Relaxed structures from a DFT study of interstitial O in GeSe (Pnma)

They can include metastable forms and reference structures, such as a clean host or a free molecule. Learned potentials proposed many of the starting structures, and made any amorphous part.

A periodic cell (Ge24OSe24, charge -2), relaxed in r2SCAN+rVV10:
49
Lattice="0 -3.7969 -9.0978 0 -11.3908 0 -10.9665 0 -4.5489" pbc="T T T"
Se -9.242 -8.527 -11.488
Se -9.304 -4.718 -11.45
Se -9.185 -12.257 -11.429
Ge -6.632 -12.284 -10.827
Ge -6.72 -8.453 -10.834
Ge -6.818 -4.709 -10.79
Ge -1.344 -8.526 -9.545
Ge -1.422 -12.376 -9.326
Se -6.781 -10.382 -9.205
Ge -1.53 -4.778 -9.185
Se -7.187 -2.787 -9.155
Se -3.926 -12.38 -9.068
Se -3.85 -8.541 -9.142
Se -7.262 -6.619 -9.141
Se -4.076 -4.859 -9.131
Ge -9.561 -10.343 -8.723
Ge -9.713 -2.806 -8.628
Ge -9.774 -6.627 -8.533
Ge -4.347 -10.44 -7.488
Ge -4.255 -6.732 -7.404
Ge -4.325 -2.963 -7.429
Se -9.36 -12.257 -7
Se -1.801 -10.432 -6.952
Se -1.882 -2.974 -6.962
Se -9.391 -8.512 -6.851
Se -1.818 -6.687 -6.871
Se -9.332 -4.688 -6.894
Ge -6.899 -12.251 -6.389
Ge -6.895 -8.475 -6.349
Ge -6.84 -4.664 -6.327
Ge -1.405 -4.791 -5.284
Ge -1.124 -12.16 -5.122
Ge -1.147 -8.809 -5.083
Se -7.164 -10.394 -4.658
Se -7.181 -2.751 -4.682
Se -7.115 -6.579 -4.629
Se -3.772 -4.818 -4.472
Se -3.598 -12.329 -4.413
Se -3.59 -8.655 -4.364
O -0.565 -10.545 -4.299
Ge -9.583 -6.627 -4.059
Ge -9.598 -10.379 -3.997
Ge -9.634 -2.838 -4.035
Ge -3.992 -6.733 -2.762
Ge -3.998 -2.874 -2.791
Ge -4.028 -10.522 -2.685
Se -1.584 -6.7 -2.066
Se -1.599 -2.814 -2.112
Se -1.671 -10.497 -1.784

A periodic cell (Ge24OSe24), relaxed in r2SCAN+rVV10:
49
Lattice="0 -3.7969 -9.0978 0 -11.3908 0 -10.9665 0 -4.5489" pbc="T T T"
Se -9.216 -12.311 -11.489
Se -9.211 -8.521 -11.487
Se -9.261 -4.719 -11.502
Ge -6.737 -12.293 -10.844
Ge -6.719 -8.501 -10.832
Ge -6.803 -4.694 -10.834
Ge -1.313 -8.614 -9.588
Ge -1.367 -12.305 -9.535
Ge -1.397 -4.969 -9.273
Se -7.049 -10.42 -9.174
Se -7.13 -6.603 -9.166
Se -7.168 -2.793 -9.176
Se -3.927 -4.761 -9.089
Se -3.842 -12.359 -9.033
Se -3.792 -8.61 -9.031
Ge -9.583 -10.393 -8.649
Ge -9.626 -6.623 -8.642
Ge -9.671 -2.831 -8.635
Ge -4.116 -6.685 -7.389
Ge -4.19 -2.896 -7.35
Ge -4.118 -10.471 -7.31
Se -9.375 -12.289 -6.961
Se -1.59 -6.618 -6.97
Se -9.307 -4.725 -6.95
Se -9.304 -8.505 -6.935
Se -1.699 -2.831 -6.8
Se -1.621 -10.475 -6.738
Ge -6.883 -12.293 -6.402
Ge -6.814 -8.466 -6.392
Ge -6.819 -4.666 -6.361
Ge -1.26 -4.783 -5.248
Ge -1.298 -12.332 -5.049
Ge -1.265 -8.744 -4.85
Se -7.114 -10.398 -4.705
Se -7.11 -6.592 -4.682
Se -7.152 -2.775 -4.685
Se -3.773 -12.409 -4.475
Se -3.765 -8.586 -4.5
Se -3.707 -4.799 -4.511
Ge -9.566 -10.403 -4.069
Ge -9.558 -6.617 -4.064
Ge -9.584 -2.853 -4.059
O -1.008 -10.195 -3.468
Ge -4.507 -10.477 -2.973
Ge -4.115 -6.68 -2.831
Ge -4.085 -2.937 -2.799
Se -1.653 -6.704 -2.2
Se -1.628 -2.882 -2.092
Se -2.024 -10.459 -2.011

A periodic cell (Ge24OSe24, charge -1, atomic moments summing to 0.7 μB), relaxed in r2SCAN+rVV10:
49
Lattice="0 -3.7969 -9.0978 0 -11.3908 0 -10.9665 0 -4.5489" pbc="T T T"
Se -9.23 -12.299 -11.477
Se -9.302 -8.524 -11.492
Se -9.314 -4.711 -11.474
Ge -6.7 -12.33 -10.882
Ge -6.813 -8.422 -10.874
Ge -6.84 -4.701 -10.773
Ge -1.401 -8.549 -9.542
Ge -1.451 -12.385 -9.422
Se -6.959 -10.391 -9.296
Ge -1.53 -4.791 -9.294
Se -3.951 -12.36 -9.051
Se -3.9 -8.58 -9.076
Se -7.295 -6.624 -9.132
Se -4.06 -4.84 -9.102
Se -7.23 -2.772 -9.15
Ge -9.745 -2.837 -8.594
Ge -9.81 -6.601 -8.547
Ge -9.446 -10.406 -8.36
Ge -4.216 -10.467 -7.365
Ge -4.233 -6.72 -7.37
Ge -4.26 -2.937 -7.402
Se -1.722 -10.44 -6.907
Se -1.781 -6.668 -6.882
Se -9.337 -4.699 -6.88
Se -1.81 -2.916 -6.933
Se -9.388 -12.356 -6.831
Se -9.407 -8.458 -6.788
Ge -6.835 -12.29 -6.295
Ge -6.854 -8.465 -6.302
Ge -6.821 -4.671 -6.328
Ge -1.391 -4.767 -5.287
Ge -1.046 -12.18 -5.131
Ge -1.064 -8.718 -5.121
Se -7.153 -10.395 -4.618
Se -7.126 -6.572 -4.617
Se -7.132 -2.786 -4.626
Se -3.61 -12.328 -4.454
O -0.181 -10.477 -4.477
Se -3.78 -4.803 -4.502
Se -3.596 -8.642 -4.435
Ge -9.607 -6.639 -4.074
Ge -9.633 -2.815 -4.059
Ge -9.628 -10.397 -4.039
Ge -4.104 -10.505 -2.776
Ge -4.034 -6.741 -2.827
Ge -4.055 -2.862 -2.841
Se -1.631 -6.685 -2.098
Se -1.663 -2.849 -2.1
Se -1.742 -10.493 -1.908

A periodic cell (Ge24OSe24), relaxed in r2SCAN+rVV10:
49
Lattice="0 -3.7969 -9.0978 0 -11.3908 0 -10.9665 0 -4.5489" pbc="T T T"
Se -9.117 -8.509 -11.458
Se -9.364 -4.748 -11.48
Se -9.338 -12.306 -11.447
Ge -6.186 -8.214 -10.827
Ge -6.823 -4.676 -10.832
Ge -6.881 -12.245 -10.713
Ge -1.374 -12.398 -9.562
Ge -1.381 -8.699 -9.512
Ge -1.375 -4.718 -9.501
Se -7.131 -6.537 -9.138
Se -7.239 -2.81 -9.114
Se -3.874 -12.422 -9.044
Se -7.205 -10.448 -9.046
Se -3.902 -8.642 -9.01
Se -3.854 -4.786 -9.025
Ge -9.608 -6.683 -8.664
Ge -9.629 -10.441 -8.612
Ge -9.686 -2.847 -8.549
Ge -4.215 -6.708 -7.363
Ge -4.23 -10.563 -7.34
Ge -4.176 -2.926 -7.339
Se -9.459 -12.332 -6.87
Se -9.367 -8.522 -6.936
Se -9.379 -4.79 -6.942
Se -1.621 -2.884 -6.861
Se -1.663 -10.45 -6.823
Se -1.697 -6.75 -6.839
Ge -6.969 -12.281 -6.409
Ge -6.89 -8.504 -6.322
Ge -6.9 -4.687 -6.313
Ge -0.993 -4.818 -5.307
Ge -1.072 -12.356 -5.247
Ge -1.291 -8.589 -5.114
Se -7.211 -10.413 -4.658
Se -7.271 -2.795 -4.692
Se -3.702 -12.366 -4.583
Se -7.163 -6.619 -4.645
Se -3.617 -4.881 -4.575
Se -3.784 -8.631 -4.487
Ge -9.657 -10.421 -4.045
Ge -9.609 -6.546 -3.99
Ge -9.698 -2.935 -4.022
Ge -3.677 -2.932 -3.214
Ge -4.164 -10.523 -2.794
Ge -4.157 -6.74 -2.814
Se -1.699 -6.712 -2.161
O -5.096 -2.897 -2.197
Se -1.707 -10.499 -2.146
Se -1.587 -2.911 -2.08

A periodic cell (Ge24OSe24, charge -1, atomic moments summing to 0.6 μB), relaxed in r2SCAN+rVV10:
49
Lattice="0 -3.7969 -9.0978 0 -11.3908 0 -10.9665 0 -4.5489" pbc="T T T"
Ge -9.689 -14.256 -13.053
Ge -9.778 -10.425 -13.056
Ge -8.942 -6.62 -12.585
Se -9.289 -12.321 -11.425
Se -9.152 -4.564 -11.286
Se -9.479 -8.673 -11.196
Ge -6.782 -12.274 -10.822
Ge -6.891 -8.521 -10.796
Ge -6.237 -4.641 -10.487
Ge -1.425 -8.678 -9.605
Se -3.813 -12.41 -9.084
Se -7.135 -10.405 -9.124
Se -3.933 -8.606 -9.083
Se -7.131 -6.662 -9.08
Se -3.896 -4.775 -9.075
Se -7.072 -2.689 -9.013
Ge -9.682 -10.365 -8.701
Ge -9.658 -6.558 -8.684
Ge -9.605 -2.843 -8.684
Ge -4.22 -10.525 -7.428
Ge -4.323 -6.657 -7.419
Ge -4.195 -2.907 -7.389
Se -9.446 -12.283 -6.966
Se -9.442 -8.477 -6.986
Se -9.337 -4.712 -6.986
Se -1.821 -6.643 -6.805
Se -1.709 -2.893 -6.78
Se -1.76 -10.463 -6.717
Ge -6.911 -12.128 -6.467
Ge -6.871 -4.754 -6.469
Ge -6.975 -8.434 -6.32
Ge -1.344 -12.382 -5.092
Ge -1.508 -8.532 -5.05
Ge -1.401 -4.791 -5.106
Se -6.921 -2.734 -4.923
Se -7.242 -10.364 -4.651
Se -7.315 -6.519 -4.649
O -10.312 -2.855 -4.623
Se -3.784 -12.384 -4.465
Se -3.976 -8.585 -4.542
Se -3.874 -4.748 -4.491
Ge -4.243 -6.685 -2.859
Ge -4.067 -10.476 -2.799
Ge -4.086 -2.863 -2.769
Se -1.671 -10.455 -2.285
Se -1.776 -6.702 -2.246
Se -1.621 -3.005 -2.194
Ge -1.341 -8.643 -0.642
Ge -0.478 -1.45 -0.45

A periodic cell (Ge24OSe24, charge -1, atomic moments summing to 0.6 μB), relaxed in r2SCAN+rVV10:
49
Lattice="0 -3.7969 -9.0978 0 -11.3908 0 -10.9665 0 -4.5489" pbc="T T T"
Se -9.393 -8.555 -11.589
Se -9.428 -12.361 -11.549
Se -9.445 -4.726 -11.49
Ge -6.939 -4.628 -11.022
Ge -6.899 -8.623 -10.947
Ge -6.987 -12.233 -10.822
Ge -1.483 -12.373 -9.628
Ge -1.413 -8.637 -9.647
Ge -1.426 -4.757 -9.618
Se -6.954 -6.61 -9.402
O -10.304 -6.686 -9.198
Se -7.266 -2.83 -9.225
Se -3.989 -12.431 -9.127
Se -7.399 -10.36 -9.147
Se -3.871 -8.605 -9.059
Se -3.903 -4.85 -9.049
Ge -9.711 -2.873 -8.557
Ge -9.892 -10.473 -8.424
Ge -8.992 -6.777 -7.985
Ge -4.158 -10.544 -7.404
Ge -4.265 -2.93 -7.419
Ge -4.109 -6.747 -7.347
Se -9.273 -12.403 -6.863
Se -1.776 -10.508 -6.841
Se -1.614 -6.588 -6.797
Se -9.309 -4.623 -6.752
Se -1.801 -2.862 -6.823
Se -9.575 -8.771 -6.619
Ge -6.75 -12.314 -6.269
Ge -6.783 -4.674 -6.169
Ge -6.078 -8.536 -5.919
Ge -1.424 -12.304 -5.192
Ge -0.39 -8.129 -5.1
Ge -1.374 -4.696 -5.118
Se -3.89 -12.403 -4.525
Se -7.037 -10.496 -4.523
Se -3.933 -8.583 -4.486
Se -7.156 -6.599 -4.539
Se -3.877 -4.799 -4.525
Se -7.147 -2.791 -4.516
Ge -9.586 -10.449 -4.193
Ge -9.694 -6.728 -4.164
Ge -9.672 -2.781 -4.137
Ge -4.32 -10.532 -2.833
Ge -4.303 -6.682 -2.824
Ge -4.177 -2.918 -2.835
Se -1.818 -10.495 -2.235
Se -1.817 -6.713 -2.246
Se -1.715 -2.893 -2.182

A periodic cell (Ge24OSe24, charge -2), relaxed in r2SCAN+rVV10:
49
Lattice="0 -3.7969 -9.0978 0 -11.3908 0 -10.9665 0 -4.5489" pbc="T T T"
Se -9.324 -12.254 -11.455
Se -9.264 -8.456 -11.502
Se -9.295 -4.675 -11.482
Ge -6.871 -12.248 -10.782
Ge -6.824 -8.493 -10.76
Ge -6.857 -4.592 -10.732
Ge -1.302 -12.297 -9.578
Ge -1.304 -8.604 -9.587
Se -3.72 -4.913 -9.309
Se -3.788 -12.318 -9.248
Se -3.767 -8.61 -9.179
Se -7.295 -10.381 -9.11
Se -7.215 -6.561 -9.116
Se -7.317 -2.7 -9.065
Ge -9.834 -10.401 -8.505
Ge -9.698 -6.599 -8.533
Ge -9.904 -2.783 -8.497
Ge -4.139 -6.695 -7.596
Ge -4.4 -10.718 -7.356
Ge -4.428 -2.694 -7.417
Se -9.306 -8.484 -6.862
Se -9.32 -4.697 -6.864
Se -9.739 -12.286 -6.841
Se -1.718 -6.688 -6.805
Se -1.901 -10.526 -6.686
Se -1.912 -2.785 -6.715
O -4.97 -12.483 -6.57
Ge -6.939 -12.227 -6.446
Ge -6.779 -4.66 -6.361
Ge -6.771 -8.48 -6.286
Ge -1.463 -8.575 -5.101
Ge -1.463 -4.736 -5.125
Ge -1.406 -12.361 -5.01
Se -7.089 -2.737 -4.704
Se -7.09 -10.368 -4.593
Se -7.102 -6.556 -4.627
Se -3.862 -8.576 -4.385
Se -3.826 -4.749 -4.4
Se -3.728 -12.389 -4.079
Ge -9.561 -10.366 -4.061
Ge -9.572 -6.567 -4.072
Ge -9.533 -2.762 -4.112
Ge -4.075 -6.647 -2.739
Ge -4.086 -10.45 -2.585
Ge -4.023 -2.905 -2.391
Se -1.597 -10.375 -2.152
Se -1.558 -6.659 -2.243
Se -1.502 -2.965 -2.223
Ge -1.218 -0.998 -0.586

A periodic cell (Ge24OSe24, charge -2), relaxed in r2SCAN+rVV10:
49
Lattice="0 -3.7969 -9.0978 0 -11.3908 0 -10.9665 0 -4.5489" pbc="T T T"
Se -9.241 -12.257 -11.519
Se -9.271 -8.519 -11.473
Se -9.346 -4.651 -11.434
Ge -6.858 -4.668 -10.892
Ge -6.768 -12.291 -10.829
Ge -6.804 -8.431 -10.8
Se -3.579 -8.763 -9.332
Se -3.696 -4.783 -9.275
Se -3.685 -12.459 -9.185
Se -7.199 -2.799 -9.193
Se -7.115 -10.387 -9.149
Se -7.206 -6.519 -9.142
Ge -9.581 -10.441 -8.554
Ge -9.756 -6.63 -8.581
Ge -9.713 -2.811 -8.573
Ge -4.064 -10.534 -7.615
Ge -4.369 -6.578 -7.457
Ge -4.343 -3.196 -7.399
Se -9.201 -12.324 -6.872
Se -9.212 -8.516 -6.914
Se -9.619 -4.728 -6.943
Se -1.663 -10.536 -6.804
Se -1.862 -6.649 -6.724
Se -1.866 -2.987 -6.692
O -4.916 -4.995 -6.611
Ge -6.852 -4.588 -6.408
Ge -6.687 -8.479 -6.347
Ge -6.69 -12.313 -6.203
Ge -1.457 -12.429 -5.093
Ge -1.437 -8.589 -5.115
Ge -1.396 -4.829 -5.01
Se -7.064 -6.532 -4.731
Se -7.087 -10.363 -4.606
Se -7.088 -2.771 -4.489
Se -3.853 -12.432 -4.385
Se -3.811 -8.602 -4.416
Ge -9.574 -10.374 -4.076
Ge -9.52 -6.581 -4.127
Se -3.718 -4.847 -4.099
Ge -9.574 -2.791 -4.02
Ge -4.036 -10.497 -2.737
Ge -4.026 -2.926 -2.564
Ge -3.954 -6.743 -2.404
Se -1.502 -10.497 -2.285
Se -1.422 -6.815 -2.298
Se -1.515 -2.829 -2.214
Ge -1.079 -4.854 -0.666
Ge -1.23 -8.641 -0.543
Ge -1.215 -0.954 -0.535

A periodic cell (Ge24OSe24, charge -2), relaxed in r2SCAN+rVV10:
49
Lattice="0 -3.7969 -9.0978 0 -11.3908 0 -10.9665 0 -4.5489" pbc="T T T"
Ge -9.706 -14.195 -13.123
Ge -9.637 -10.371 -13.066
Se -9.122 -8.544 -11.451
Se -9.319 -4.732 -11.497
Se -9.336 -12.314 -11.425
Ge -5.686 -7.944 -10.967
Ge -6.822 -4.561 -10.826
Ge -6.876 -12.226 -10.72
Ge -1.528 -12.573 -9.58
Ge -1.379 -4.764 -9.486
Ge -1.332 -8.881 -9.182
Se -6.98 -6.491 -9.215
Se -7.214 -10.409 -9.095
Se -3.92 -8.584 -9.057
Se -7.335 -2.782 -9.109
Se -3.845 -4.791 -8.999
Se -3.977 -12.439 -8.915
Ge -9.498 -6.694 -8.789
Ge -9.634 -10.455 -8.684
Ge -9.817 -2.876 -8.497
Ge -4.161 -6.72 -7.354
Ge -4.185 -2.995 -7.274
Ge -4.187 -10.531 -7.148
Se -9.373 -8.508 -7.031
Se -9.332 -4.849 -6.983
Se -9.55 -12.321 -6.862
Se -1.625 -6.75 -6.947
Se -1.646 -10.522 -6.835
Se -1.698 -2.868 -6.686
Ge -7.066 -12.286 -6.458
Ge -6.911 -8.488 -6.391
Ge -6.874 -4.71 -6.331
Ge -1.079 -4.894 -5.277
Ge -1.181 -8.647 -5.235
Se -4.289 -12.123 -4.923
Ge -1.774 -12.489 -4.818
Se -7.276 -10.381 -4.733
Se -7.187 -6.639 -4.661
Se -7.238 -2.821 -4.686
Se -3.703 -8.516 -4.54
Se -3.544 -4.911 -4.514
Ge -9.654 -2.956 -4.013
Ge -3.149 -2.768 -3.311
Ge -4.407 -10.45 -3.038
Ge -4.043 -6.717 -2.787
O -4.683 -2.681 -2.368
Se -1.922 -10.625 -2.245
Se -1.64 -6.775 -2.022
Se -1.349 -3.137 -1.703

A periodic cell (Ge24OSe24), relaxed in r2SCAN+rVV10:
49
Lattice="0 -3.7969 -9.0978 0 -11.3908 0 -10.9665 0 -4.5489" pbc="T T T"
Ge -9.682 -14.23 -13.104
Ge -9.125 -6.571 -12.699
Se -9.308 -12.297 -11.46
Se -9.214 -8.551 -11.369
Se -9.087 -4.63 -11.36
Ge -6.807 -12.283 -10.818
Ge -6.55 -8.505 -10.639
Ge -6.129 -4.655 -10.457
Ge -1.43 -8.648 -9.609
Se -3.815 -12.411 -9.059
Se -7.164 -10.429 -9.102
Se -3.95 -8.595 -9.027
Se -7.082 -6.631 -9.015
Se -3.853 -4.777 -9.029
Se -7.105 -2.713 -9.047
Ge -9.717 -10.365 -8.671
Ge -9.636 -6.595 -8.707
Ge -9.632 -2.864 -8.681
Ge -4.188 -10.537 -7.377
Ge -4.29 -6.649 -7.351
Ge -4.194 -2.901 -7.361
Se -9.451 -12.287 -6.993
Se -9.428 -8.488 -6.976
Se -9.369 -4.737 -6.991
Se -1.803 -6.655 -6.766
Se -1.717 -2.897 -6.756
Se -1.73 -10.465 -6.71
Ge -6.931 -12.17 -6.394
Ge -6.943 -8.475 -6.389
Ge -6.912 -4.769 -6.433
Ge -1.381 -12.386 -5.075
Ge -1.415 -4.791 -5.076
Ge -1.481 -8.546 -5.03
Se -7.049 -2.799 -4.763
Se -7.24 -10.363 -4.661
Se -7.251 -6.593 -4.697
O -10.468 -2.811 -4.716
Se -3.846 -12.381 -4.481
Se -3.964 -8.593 -4.537
Se -3.897 -4.753 -4.488
Ge -9.703 -6.613 -4.051
Ge -4.251 -6.7 -2.855
Ge -4.09 -10.473 -2.802
Ge -4.128 -2.864 -2.792
Se -1.684 -10.444 -2.299
Se -1.793 -6.687 -2.243
Se -1.684 -2.99 -2.21
Ge -1.365 -8.626 -0.638
Ge -0.629 -1.346 -0.542

A periodic cell (Ge24OSe24), relaxed in r2SCAN+rVV10:
49
Lattice="0 -3.7969 -9.0978 0 -11.3908 0 -10.9665 0 -4.5489" pbc="T T T"
Ge -9.708 -6.62 -13.063
Ge -9.836 -14.147 -12.983
Se -9.289 -12.223 -11.396
Se -9.348 -8.503 -11.429
Se -9.34 -4.709 -11.4
Ge -6.824 -8.427 -10.863
Ge -6.772 -12.255 -10.813
Ge -6.809 -4.64 -10.832
Ge -1.367 -8.562 -9.56
Ge -1.314 -4.755 -9.59
Ge -1.349 -12.302 -9.531
Se -7.115 -10.327 -9.181
Se -3.817 -8.558 -9.152
Se -7.156 -6.555 -9.161
Se -7.176 -2.778 -9.161
Se -3.78 -4.781 -9.084
Se -3.818 -12.434 -9.048
Ge -9.61 -10.269 -8.623
Ge -9.64 -6.572 -8.566
Ge -9.645 -2.856 -8.633
Ge -4.17 -6.752 -7.483
Ge -4.655 -10.718 -7.345
Ge -4.129 -2.92 -7.346
Se -9.388 -12.258 -6.953
O -5.861 -12.261 -6.969
Se -9.255 -8.467 -6.891
Se -9.255 -4.679 -6.898
Se -1.837 -10.466 -6.756
Se -1.716 -6.68 -6.767
Se -1.609 -2.865 -6.748
Ge -6.751 -8.427 -6.287
Ge -6.759 -4.674 -6.315
Ge -7.255 -12.239 -5.906
Ge -1.253 -12.28 -5.121
Ge -1.379 -8.615 -5.126
Ge -1.33 -4.781 -5.087
Se -7.159 -6.546 -4.617
Se -7.272 -10.304 -4.518
Se -7.147 -2.805 -4.523
Se -3.669 -12.392 -4.398
Se -3.811 -8.591 -4.437
Se -3.77 -4.769 -4.432
Ge -9.672 -6.594 -4.035
Ge -4.045 -10.527 -2.751
Ge -4.082 -6.693 -2.77
Ge -3.997 -2.909 -2.686
Se -1.613 -6.673 -2.167
Se -1.524 -2.865 -2.192
Se -1.576 -10.413 -2.133

A periodic cell (Ge24OSe24, charge -1, atomic moments summing to 0.7 μB), relaxed in r2SCAN+rVV10:
49
Lattice="0 -3.7969 -9.0978 0 -11.3908 0 -10.9665 0 -4.5489" pbc="T T T"
Se -9.247 -12.279 -11.476
Se -9.261 -8.507 -11.462
Se -9.29 -4.684 -11.448
Ge -6.786 -12.27 -10.757
Ge -6.779 -8.475 -10.751
Ge -6.825 -4.617 -10.743
Ge -1.3 -8.574 -9.576
Ge -1.283 -4.776 -9.617
Ge -1.319 -12.306 -9.548
Se -3.744 -4.843 -9.259
Se -3.814 -12.322 -9.199
Se -3.767 -8.572 -9.192
Se -7.206 -10.392 -9.089
Se -7.213 -6.558 -9.111
Se -7.29 -2.736 -9.076
Ge -9.744 -10.373 -8.585
Ge -9.871 -2.825 -8.557
Ge -9.715 -6.6 -8.539
Ge -4.141 -6.677 -7.588
Ge -4.452 -10.634 -7.392
Ge -4.502 -2.689 -7.42
Se -9.605 -12.282 -6.93
Se -9.297 -8.5 -6.888
Se -9.325 -4.694 -6.872
Se -1.73 -6.663 -6.785
O -5.239 -12.407 -6.662
Se -1.9 -10.493 -6.721
Se -1.938 -2.78 -6.725
Ge -6.765 -8.463 -6.36
Ge -6.791 -4.69 -6.371
Ge -7.04 -12.309 -6.201
Ge -1.38 -12.338 -5.068
Ge -1.451 -8.576 -5.107
Ge -1.453 -4.707 -5.128
Se -7.106 -6.581 -4.652
Se -7.091 -10.38 -4.631
Se -7.101 -2.807 -4.607
Se -3.842 -8.566 -4.387
Se -3.817 -4.753 -4.379
Se -3.712 -12.369 -4.163
Ge -9.574 -6.596 -4.076
Ge -9.598 -10.39 -4.039
Ge -9.604 -2.814 -4.017
Ge -4.064 -6.662 -2.721
Ge -4.06 -10.46 -2.618
Ge -4.001 -2.897 -2.486
Se -1.56 -6.653 -2.202
Se -1.486 -2.915 -2.214
Se -1.576 -10.39 -2.136

A periodic cell (Ge48OSe48, charge -2), relaxed in r2SCAN+rVV10:
97
Lattice="-10.9665 0 9.0978 10.9665 0 9.0978 0 11.3908 9.0978" pbc="T T T"
Se -1.624 0.951 2.377
Ge -1.328 2.837 4.04
Se 3.791 0.958 4.476
Ge 1.39 4.758 5.048
Ge 1.329 0.933 5.091
Ge -4.101 0.935 6.35
Se 1.637 2.87 6.755
Se 1.708 6.636 6.76
Se -1.605 0.927 6.901
Se -1.517 4.8 6.891
Ge 4.13 2.88 7.358
Ge -1.356 2.858 8.578
Ge -1.273 6.475 8.834
Se -3.851 2.925 8.976
Se -7.088 0.907 9.096
Se 3.863 1.023 9.071
Se 7.116 2.774 9.079
Se 3.88 4.764 9.056
Se -3.822 6.657 9.263
Ge -9.599 0.919 9.624
Ge 1.365 0.983 9.647
Ge 1.407 8.507 9.641
Ge 1.367 4.747 9.662
Ge -4.216 4.659 10.792
Ge 6.878 4.694 10.775
Ge 6.843 0.949 10.865
Ge -4.05 0.977 10.921
Ge -4.123 8.595 10.937
Se -9.381 2.823 11.321
Se 1.563 10.404 11.34
Se -1.577 0.973 11.372
Se 1.644 2.868 11.368
Se 1.632 6.625 11.366
Se -1.617 8.522 11.447
Se -1.674 4.707 11.465
Ge -6.879 2.852 11.778
Ge -6.849 6.651 11.854
Ge 4.056 10.392 11.947
Ge 4.147 2.901 11.96
Ge 4.12 6.633 11.991
Ge -1.341 2.801 13.125
Ge -1.356 6.6 13.149
Ge -1.332 10.426 13.158
Se -7.093 4.738 13.525
Se 7.175 6.449 13.531
Se 3.872 0.971 13.619
Se -7.108 8.557 13.573
Se -3.859 2.876 13.702
Se 3.852 4.754 13.684
Se -3.854 6.643 13.719
Se 3.774 8.51 13.671
Se -3.845 10.435 13.725
Se 7.14 2.83 13.758
Ge 1.387 0.972 14.221
Ge 1.327 4.815 14.295
Ge 1.266 8.472 14.297
Ge 7.713 8.609 14.753
Ge -4.232 0.908 15.242
Ge -4.118 4.74 15.416
Ge -4.131 8.534 15.419
Ge 6.951 4.714 15.46
Se -1.694 0.793 15.882
Se 1.632 2.849 15.944
Se -1.612 4.695 15.926
Se 1.656 6.647 15.948
O 6.33 8.59 15.928
Se 1.604 10.458 15.918
Se -1.633 8.542 15.982
Ge 5.202 7.187 16.336
Ge -6.777 6.642 16.446
Se 9.682 8.421 16.398
Ge 4.15 10.559 16.417
Ge -6.793 10.45 16.473
Ge 4.151 2.895 16.562
Ge -1.357 2.728 17.558
Ge -1.247 6.599 17.604
Ge -1.359 10.425 17.72
Ge 9.642 10.488 17.814
Se 4.023 8.691 18.142
Se 3.951 4.718 18.246
Se -3.804 6.594 18.189
Se -7.062 8.526 18.152
Se -3.861 10.445 18.279
Se 7.139 10.452 18.315
Ge 1.503 4.729 18.644
Ge 1.517 8.544 18.584
Ge -4.13 8.475 19.899
Se 1.648 6.672 20.337
Se -1.575 4.635 20.407
Se -1.635 8.507 20.434
Se 1.648 10.436 20.385
Ge 4.13 10.479 20.986
Ge -1.299 6.545 22.052
Ge -1.653 10.31 22.267
Se -4.165 10.728 22.32
Ge 1.372 8.557 23.296
Se 1.679 10.441 25.004

A periodic cell (Ge48OSe48), relaxed in r2SCAN+rVV10:
97
Lattice="-10.9665 0 9.0978 10.9665 0 9.0978 0 11.3908 9.0978" pbc="T T T"
Se -1.548 1.007 2.126
Ge -1.32 2.779 3.884
Se 3.871 0.943 4.5
Ge 1.373 0.963 5.102
Ge 1.36 4.726 5.103
Ge -4.106 0.862 6.191
Se -1.602 0.912 6.848
Se 1.645 2.818 6.81
Se -1.595 4.701 6.85
Se 1.637 6.623 6.805
Ge 4.167 2.816 7.404
Ge -1.347 2.792 8.548
Ge -1.349 6.595 8.568
Se -7.104 0.979 9.033
Se -3.855 2.816 9.122
Se 7.077 2.905 9.115
Se 3.867 4.73 9.063
Se 3.884 0.974 9.179
Se -3.856 6.623 9.153
Ge -9.619 1.019 9.561
Ge 1.363 4.72 9.636
Ge 1.368 8.509 9.563
Ge 1.359 0.935 9.756
Ge -4.112 0.952 10.844
Ge -4.115 4.705 10.829
Ge 6.849 4.769 10.845
Ge 6.953 0.992 10.872
Ge -4.061 8.541 10.902
Se 1.624 10.488 11.215
Se -9.314 2.845 11.347
Se 1.637 6.628 11.296
Se -1.563 8.432 11.326
Se -1.614 0.932 11.438
Se 1.657 2.866 11.399
Se -1.624 4.681 11.389
Ge 4.119 6.582 11.823
Ge 4.115 10.532 11.838
Ge 4.186 2.832 11.946
Ge -6.798 2.865 11.924
Ge -6.793 6.636 11.982
Ge -1.355 2.836 13.123
Ge -1.351 6.585 13.098
Ge -0.669 10.114 13.055
Se 3.972 8.561 13.535
O 0.505 8.655 13.468
Se 7.148 2.816 13.639
Se 3.882 4.776 13.602
Se -3.765 10.411 13.632
Se 3.887 0.963 13.677
Se -3.845 2.84 13.724
Se -7.092 4.717 13.657
Se -3.881 6.647 13.65
Se 7.125 6.639 13.709
Se -7.097 8.528 13.687
Ge 1.377 4.748 14.129
Ge 1.368 0.961 14.189
Ge 1.832 8.592 14.604
Ge -4.19 8.599 15.301
Ge -4.089 0.959 15.435
Ge 6.891 4.686 15.364
Ge -4.089 4.784 15.398
Ge 6.913 8.529 15.433
Se 1.645 2.899 15.864
Se -1.604 0.964 16.018
Se -1.608 4.784 15.975
Se 1.672 6.637 15.951
Se 9.389 8.526 15.987
Se -1.686 8.56 15.979
Se 1.745 10.505 16.022
Ge 4.159 2.882 16.447
Ge -6.822 10.453 16.436
Ge -6.811 6.636 16.452
Ge 4.259 6.651 16.594
Ge 4.345 10.459 16.678
Ge -1.381 2.867 17.744
Ge -1.381 6.682 17.664
Ge -1.383 10.431 17.662
Ge 9.596 10.446 17.698
Se -7.096 8.549 18.143
Se 3.861 4.745 18.205
Se -3.87 6.672 18.259
Se 3.897 8.528 18.289
Se 7.1 10.436 18.268
Se -3.874 10.451 18.257
Ge 1.342 4.77 18.806
Ge 1.359 8.557 18.852
Ge -4.099 8.559 19.959
Se -1.612 4.786 20.496
Se 1.648 6.64 20.52
Se -1.598 8.551 20.536
Se 1.689 10.443 20.536
Ge 4.252 10.436 21.121
Ge -1.347 6.642 22.228
Ge -1.345 10.438 22.244
Se -3.841 10.445 22.832
Ge 1.352 8.535 23.307
Se 1.633 10.452 24.994
